Relaxed structures: HfSTe

In HfSTe, every Hf atom was replaced by Ti, V, Sn or W. Each began in the structure of HfSTe, and the atoms and the lattice relaxed within its symmetry.

HfSTe (P3m1), relaxed in rVV10:
{"group": "P3m1", "cell": {"a": 3.82, "c": 25.477}, "sites": [["Hf", "1c", "2/3", "1/3", 0.0218], ["Hf", "1c", "2/3", "1/3", 0.2404], ["Hf", "1c", "2/3", "1/3", 0.4938], ["Hf", "1c", "2/3", "1/3", 0.7439], ["S", "1a", 0, 0, 0.0731], ["S", "1a", 0, 0, 0.5484], ["S", "1b", "1/3", "2/3", 0.1892], ["S", "1b", "1/3", "2/3", 0.4393], ["Te", "1a", 0, 0, 0.3158], ["Te", "1a", 0, 0, 0.817], ["Te", "1b", "1/3", "2/3", 0.6707], ["Te", "1b", "1/3", "2/3", 0.9465]]}

TiSTe (P3m1), relaxed in rVV10:
{"group": "P3m1", "cell": {"a": 3.613, "c": 25.23}, "sites": [["S", "1a", 0, 0, 0.0748], ["S", "1a", 0, 0, 0.5475], ["S", "1b", "1/3", "2/3", 0.1914], ["S", "1b", "1/3", "2/3", 0.4396], ["Te", "1a", 0, 0, 0.3159], ["Te", "1a", 0, 0, 0.8126], ["Te", "1b", "1/3", "2/3", 0.6678], ["Te", "1b", "1/3", "2/3", 0.9506], ["Ti", "1c", "2/3", "1/3", 0.0264], ["Ti", "1c", "2/3", "1/3", 0.2399], ["Ti", "1c", "2/3", "1/3", 0.4933], ["Ti", "1c", "2/3", "1/3", 0.7401]]}

SnSTe (P3m1), relaxed in rVV10:
{"group": "P3m1", "cell": {"a": 3.947, "c": 24.913}, "sites": [["S", "1a", 0, 0, 0.0801], ["S", "1a", 0, 0, 0.5522], ["S", "1b", "1/3", "2/3", 0.1821], ["S", "1b", "1/3", "2/3", 0.4362], ["Sn", "1c", "2/3", "1/3", 0.0225], ["Sn", "1c", "2/3", "1/3", 0.24], ["Sn", "1c", "2/3", "1/3", 0.494], ["Sn", "1c", "2/3", "1/3", 0.7437], ["Te", "1a", 0, 0, 0.3176], ["Te", "1a", 0, 0, 0.8226], ["Te", "1b", "1/3", "2/3", 0.6666], ["Te", "1b", "1/3", "2/3", 0.9425]]}

WSTe (P3m1), unstable to distortion according to a learned potential, relaxed in rVV10:
{"group": "P3m1", "cell": {"a": 3.419, "c": 26.6}, "sites": [["S", "1a", 0, 0, 0.0817], ["S", "1a", 0, 0, 0.5475], ["S", "1b", "1/3", "2/3", 0.1871], ["S", "1b", "1/3", "2/3", 0.4358], ["Te", "1a", 0, 0, 0.316], ["Te", "1a", 0, 0, 0.8123], ["Te", "1b", "1/3", "2/3", 0.6668], ["Te", "1b", "1/3", "2/3", 0.9527], ["W", "1c", "2/3", "1/3", 0.0278], ["W", "1c", "2/3", "1/3", 0.2411], ["W", "1c", "2/3", "1/3", 0.4917], ["W", "1c", "2/3", "1/3", 0.7395]]}

VSTe (P3m1), held on the lattice of HfSTe, spin-polarized, relaxed in rVV10:
{"group": "P3m1", "cell": {"a": 3.82, "c": 25.478}, "sites": [["S", "1a", 0, 0, 0.0304], ["S", "1a", 0, 0, 0.5531], ["S", "1b", "1/3", "2/3", 0.2336], ["S", "1b", "1/3", "2/3", 0.4591], ["Te", "1a", 0, 0, 0.3428], ["Te", "1a", 0, 0, 0.795], ["Te", "1b", "1/3", "2/3", 0.6649], ["Te", "1b", "1/3", "2/3", 0.9215], ["V", "1c", "2/3", "1/3", 0.2706], ["V", "1c", "2/3", "1/3", 0.5054], ["V", "1c", "2/3", "1/3", 0.7301], ["V", "1c", "2/3", "1/3", 0.9934]]}
